Nb3WO8 (C222)

Nb3WO8 was derived from NbO2 (P42/mnm) by relaxing it anew from the anatase structure, then replacing 25% of the Nb by W in an ordered pattern.

The geometry is from LDA (VASP, 520 eV cutoff) under symmetry constraints. Values from the machine-learned potential PET-OMat-S follow a separate relaxation.

Computing times, on virtual CPUs of a shared server
Method | k-points | One run
LDA (VASP) | 7×7×6 | 5.7 min on 1 CPU
PET-OMat-S | n/a | under 1 s on 1 CPU
One run is the wall time to compute the 12-atom cell from scratch, at fixed geometry with those k-points, plus any analysis of its bands, orbitals and charges, which differs between methods.

A machine-learned potential finds that this structure, once disturbed, distorts and gains at least 27 meV per atom. The density of states is a broadened average over interpolated bands, and can be 20% or more from the value at the Fermi level itself.

Orthorhombic, C222 (No. 21), with a = 5.614 Å, b = 8.483 Å, c = 5.612 Å
O 8l (0.249, 0.000, 0.249), 4g (0, 0.250, 0), 4h (0, 0.254, 1/2)
W 2a (0, 0, 0)
Nb 2c (0, 1/2, 1/2), 4k (1/4, 3/4, 0.245)

At 0 K, PET-OMat-S finds it unstable, with imaginary vibration at the zone centre (down to 142i cm⁻¹).

Method | Formation energy (eV/atom) | Volume per atom (Å³) | Density of states within 0.4 eV of E_F (states/eV per atom)
LDA | −2.784 | 11.14 | 0.21
PET-OMat-S | n/a | 12.57 | n/a

It has no band gap in LDA, and the states at the Fermi level are mainly Nb d and O p.